Relaxed structures: ZrN

Films of ZrN with (001) faces were cut to different thicknesses. Each has the bulk's composition, and bare surfaces. The in-plane lattice was held at the bulk's, and all atoms relaxed.

The (001) surface of ZrN (Fm-3m), 13.8 Å film, relaxed in PBE (VASP):
12
Lattice="3.25 0 0 0 3.25 0 0 0 24.4605" pbc="T T F"
N 0 0 6.427
Zr 1.625 1.625 6.617
Zr 0 0 8.815
N 1.625 1.625 8.761
Zr 1.625 1.625 11.045
N 0 0 11.13
N 1.625 1.625 13.331
Zr 0 0 13.416
Zr 1.625 1.625 15.646
N 0 0 15.699
Zr 0 0 17.844
N 1.625 1.625 18.033
